Relaxed structures: TiSHCl

In TiSHCl, every Cl atom was replaced by Br or I. Each began in the structure of TiSHCl, and the atoms and the lattice relaxed within its symmetry.

TiSHBr (R3m), relaxed in rVV10 (VASP):
{"group": "R3m", "cell": {"a": 3.379, "c": 19.591}, "sites": [["Br", "3a", 0, 0, 0.2387], ["H", "3a", 0, 0, 0.6649], ["S", "3a", 0, 0, 0.414], ["Ti", "3a", 0, 0, 0.0022]]}

TiSHBr (R3m), relaxed in r2SCAN+D3(BJ) (VASP):
{"group": "R3m", "cell": {"a": 3.333, "c": 19.458}, "sites": [["Br", "3a", 0, 0, 0.7602], ["H", "3a", 0, 0, 0.3351], ["S", "3a", 0, 0, 0.5868], ["Ti", "3a", 0, 0, 0.9981]]}

TiSHI (R3m), relaxed in rVV10 (VASP):
{"group": "R3m", "cell": {"a": 3.506, "c": 20.253}, "sites": [["H", "3a", 0, 0, 0.6656], ["I", "3a", 0, 0, 0.2358], ["S", "3a", 0, 0, 0.4123], ["Ti", "3a", 0, 0, 0.006]]}

TiSHI (R3m), relaxed in r2SCAN+D3(BJ) (VASP):
{"group": "R3m", "cell": {"a": 3.456, "c": 20.078}, "sites": [["H", "3a", 0, 0, 0.6655], ["I", "3a", 0, 0, 0.2368], ["S", "3a", 0, 0, 0.4118], ["Ti", "3a", 0, 0, 0.0057]]}

TiSHBr (R3m), held on the lattice of TiSHCl, relaxed in HSE06+D3 (VASP):
{"group": "R3m", "cell": {"a": 3.24, "c": 19.254}, "sites": [["Br", "3a", 0, 0, 0.2392], ["H", "3a", 0, 0, 0.6648], ["S", "3a", 0, 0, 0.4141], ["Ti", "3a", 0, 0, 0.0016]]}

TiSHBr (R3m), held on the lattice of TiSHCl, relaxed in rVV10 (VASP):
{"group": "R3m", "cell": {"a": 3.305, "c": 19.012}, "sites": [["Br", "3a", 0, 0, 0.764], ["H", "3a", 0, 0, 0.3352], ["S", "3a", 0, 0, 0.583], ["Ti", "3a", 0, 0, 0.998]]}

TiSHBr (R3m), held on the lattice of TiSHCl, relaxed in r2SCAN+D3(BJ) (VASP):
{"group": "R3m", "cell": {"a": 3.263, "c": 18.921}, "sites": [["Br", "3a", 0, 0, 0.7628], ["H", "3a", 0, 0, 0.3352], ["S", "3a", 0, 0, 0.5839], ["Ti", "3a", 0, 0, 0.9982]]}
